Trigonal Pt3TeSSe4 from first principles

The starting structure is that of PtSe2 (P-3m1), with 1/6 of the Se replaced by S and 1/6 of the Se replaced by Te in one ordered arrangement.

We optimised the atoms and lattice with plane-wave r2SCAN+D3(BJ) in VASP, keeping the symmetry. We then ran the hybrid HSE06+D3(BJ) (VASP) and MN15-L (VASP) on the result. For comparison we relaxed it with rev-vdW-DF2 (VASP).

Computing times, on virtual CPUs of a shared AMD EPYC server
Method | k-points | One run
r2SCAN+D3(BJ) (VASP) | 10×10×2 | 4.5 min on 1 CPU
rev-vdW-DF2 (VASP) | 10×10×2 | 2.8 min on 1 CPU
r2SCAN (VASP) | 10×10×2 | 5.4 min on 1 CPU
MN15-L (VASP) | 10×10×2 | 24 min on 2 CPUs
HSE06+D3(BJ) (VASP) | 10×10×2 | 16 min on 16 CPUs
One run is the wall time to compute the 9-atom cell from scratch, at fixed geometry with those k-points, plus any analysis of its bands, orbitals and charges, which differs between methods. HSE06+D3(BJ) (VASP) takes its exact exchange from every second k-point along each axis.

The formation energy's elemental references include the S8 molecule. Optical values are for the mean permittivity over polarisations, from direct transitions, broadened by 0.1 eV or more, and lack excitons, local fields and phonons. They have a k-mesh of their own (14×14×4), which can leave them a few per cent off. Free electrons have Gaussian fillings of 0.2 eV here, and an assumed damping of 0.1 eV. In tests on known metals, the reflectance of orange or red light was typically 5 points off, but up to 30 in coloured ones such as copper and gold. In tests on known crystals, the index and extinction at 193 nm were typically 0.1 off, and at times 0.6. HSE06+D3(BJ) tends to make a metal's bands too wide and its moments too large, so a GGA is often nearer to measurement. MN15-L is a nonseparable meta-GGA of the Minnesota family, fitted mostly to molecules. The density of states is a broadened average over interpolated bands, and can be 20% or more from the value at the Fermi level itself.

The crystal is trigonal (P3m1). Its primitive cell in POSCAR format:
Pt3TeSSe4
1.0
3.7553 0 0
-1.8777 3.2522 0
0 0 15.5621
S Se Te Pt
1 4 1 3
Direct
0.6667 0.3333 0.7634
0 0 0.241
0.6667 0.3333 0.0774
0.6667 0.3333 0.4062
0 0 0.9129
0 0 0.5934
0.3333 0.6667 0.9951
0.3333 0.6667 0.3236
0.3333 0.6667 0.6869

Property | r2SCAN+D3(BJ) | HSE06+D3(BJ) | rev-vdW-DF2 | MN15-L
Formation energy (eV/atom) | −0.425 | n/a | −0.369 | n/a
Volume per atom (Å³) | 21.12 | n/a | 20.83 | n/a
Reflectance at 589 nm (%) | 49.4 | n/a | 58.8 | 48.3
Refractive index at 589 nm | 3.77 | n/a | 3.72 | 3.78
Extinction coefficient at 193 nm | 1.71 | n/a | 1.79 | 1.49
Density of states at E_F (states/eV per atom) | 0.21 | 0.11 | 0.33 | 0.20

It has no band gap in r2SCAN+D3(BJ), and the states at the Fermi level are mainly Pt d and Se p. It has none in HSE06+D3(BJ) either.